Relaxed structures: Pb3ZrTi2O9

A uniaxial stress strained Pb3ZrTi2O9 along [001]. Positive strain is tensile. Indices refer to the conventional cell of the ordered crystal (Pm). On the tetragonal axes of the simpler crystal in which Ti and Zr aren't told apart, [001] is of the type <201>. The atoms and the rest of the lattice relaxed, so that the only stress is the imposed one.

Pb3ZrTi2O9 (Pm), +0.8% uniaxial strain along [001], relaxed in r2SCAN (VASP):
{"group": "Pm", "cell": {"a": 5.824, "b": 3.972, "c": 9.055, "beta": 104.82}, "sites": [["O", "1a", 0.1622, 0, 0.3381], ["O", "1a", 0.4785, 0, 0.9891], ["O", "1a", 0.8336, 0, 0.6609], ["O", "1b", 0.1708, 0.5, 0.8305], ["O", "1b", 0.3221, 0.5, 0.172], ["O", "1b", 0.487, 0.5, 0.499], ["O", "1b", 0.6739, 0.5, 0.8225], ["O", "1b", 0.854, 0.5, 0.1763], ["O", "1b", 0.9923, 0.5, 0.4993], ["Pb", "1a", 0.0757, 0, 0.0548], ["Pb", "1a", 0.4254, 0, 0.6904], ["Pb", "1a", 0.7536, 0, 0.3824], ["Ti", "1b", 0.2078, 0.5, 0.3587], ["Ti", "1b", 0.8962, 0.5, 0.6942], ["Zr", "1b", 0.5473, 0.5, 0.022]]}

Pb3ZrTi2O9 (Pm), +1.6% uniaxial strain along [001], relaxed in r2SCAN (VASP):
{"group": "Pm", "cell": {"a": 5.806, "b": 3.966, "c": 9.127, "beta": 104.77}, "sites": [["O", "1a", 0.1625, 0, 0.3364], ["O", "1a", 0.4818, 0, 0.9851], ["O", "1a", 0.8344, 0, 0.6597], ["O", "1b", 0.1717, 0.5, 0.8288], ["O", "1b", 0.3245, 0.5, 0.1724], ["O", "1b", 0.4885, 0.5, 0.4975], ["O", "1b", 0.674, 0.5, 0.8217], ["O", "1b", 0.8547, 0.5, 0.174], ["O", "1b", 0.9931, 0.5, 0.4986], ["Pb", "1a", 0.0716, 0, 0.0589], ["Pb", "1a", 0.4243, 0, 0.6947], ["Pb", "1a", 0.7505, 0, 0.3852], ["Ti", "1b", 0.208, 0.5, 0.36], ["Ti", "1b", 0.8956, 0.5, 0.6945], ["Zr", "1b", 0.5452, 0.5, 0.0226]]}

Pb3ZrTi2O9 (Pm), +2.4% uniaxial strain along [001], relaxed in r2SCAN (VASP):
{"group": "Pm", "cell": {"a": 5.765, "b": 3.976, "c": 9.199, "beta": 106.18}, "sites": [["O", "1a", 0.1597, 0, 0.3354], ["O", "1a", 0.523, 0, 0.9798], ["O", "1a", 0.8393, 0, 0.658], ["O", "1b", 0.1799, 0.5, 0.8306], ["O", "1b", 0.3295, 0.5, 0.1761], ["O", "1b", 0.4954, 0.5, 0.4978], ["O", "1b", 0.6799, 0.5, 0.8184], ["O", "1b", 0.856, 0.5, 0.1687], ["O", "1b", 0.9951, 0.5, 0.4975], ["Pb", "1a", 0.0324, 0, 0.0628], ["Pb", "1a", 0.4265, 0, 0.698], ["Pb", "1a", 0.7429, 0, 0.3881], ["Ti", "1b", 0.2055, 0.5, 0.3614], ["Ti", "1b", 0.8926, 0.5, 0.6947], ["Zr", "1b", 0.5227, 0.5, 0.0228]]}

Pb3ZrTi2O9 (Pm), +2.4% uniaxial strain along [001], relaxed in PBEsol (VASP):
{"group": "Pm", "cell": {"a": 5.71, "b": 3.963, "c": 9.152, "beta": 106.89}, "sites": [["O", "1a", 0.1639, 0, 0.3373], ["O", "1a", 0.529, 0, 0.9796], ["O", "1a", 0.8384, 0, 0.6575], ["O", "1b", 0.1797, 0.5, 0.8307], ["O", "1b", 0.3336, 0.5, 0.1779], ["O", "1b", 0.5018, 0.5, 0.5005], ["O", "1b", 0.6791, 0.5, 0.8191], ["O", "1b", 0.8609, 0.5, 0.1702], ["O", "1b", 0.9967, 0.5, 0.4974], ["Pb", "1a", 0.0298, 0, 0.0613], ["Pb", "1a", 0.4193, 0, 0.6957], ["Pb", "1a", 0.7378, 0, 0.386], ["Ti", "1b", 0.2043, 0.5, 0.3619], ["Ti", "1b", 0.8856, 0.5, 0.6928], ["Zr", "1b", 0.5205, 0.5, 0.0222]]}

Pb3ZrTi2O9 (Pm), +2.4% uniaxial strain along [001], other dimensions held, relaxed in r2SCAN (VASP):
{"group": "Pm", "cell": {"a": 5.848, "b": 3.981, "c": 9.199, "beta": 105.3}, "sites": [["O", "1a", 0.1541, 0, 0.3343], ["O", "1a", 0.5146, 0, 0.9791], ["O", "1a", 0.8412, 0, 0.6593], ["O", "1b", 0.1806, 0.5, 0.8305], ["O", "1b", 0.3235, 0.5, 0.1738], ["O", "1b", 0.486, 0.5, 0.4948], ["O", "1b", 0.682, 0.5, 0.8185], ["O", "1b", 0.8498, 0.5, 0.167], ["O", "1b", 0.9918, 0.5, 0.4975], ["Pb", "1a", 0.0367, 0, 0.064], ["Pb", "1a", 0.4368, 0, 0.6994], ["Pb", "1a", 0.7503, 0, 0.39], ["Ti", "1b", 0.2058, 0.5, 0.3611], ["Ti", "1b", 0.9015, 0.5, 0.6976], ["Zr", "1b", 0.5258, 0.5, 0.0234]]}

Pb3ZrTi2O9 (Pm), +2.4% uniaxial strain along [001], other dimensions held, relaxed in PBEsol (VASP):
{"group": "Pm", "cell": {"a": 5.795, "b": 3.967, "c": 9.152, "beta": 105.91}, "sites": [["O", "1a", 0.1567, 0, 0.336], ["O", "1a", 0.5224, 0, 0.9788], ["O", "1a", 0.841, 0, 0.6589], ["O", "1b", 0.1812, 0.5, 0.8313], ["O", "1b", 0.3255, 0.5, 0.1752], ["O", "1b", 0.4918, 0.5, 0.4972], ["O", "1b", 0.6819, 0.5, 0.8189], ["O", "1b", 0.8525, 0.5, 0.1686], ["O", "1b", 0.9932, 0.5, 0.4976], ["Pb", "1a", 0.0297, 0, 0.0625], ["Pb", "1a", 0.4329, 0, 0.697], ["Pb", "1a", 0.7473, 0, 0.388], ["Ti", "1b", 0.2055, 0.5, 0.3614], ["Ti", "1b", 0.8969, 0.5, 0.696], ["Zr", "1b", 0.5218, 0.5, 0.0227]]}
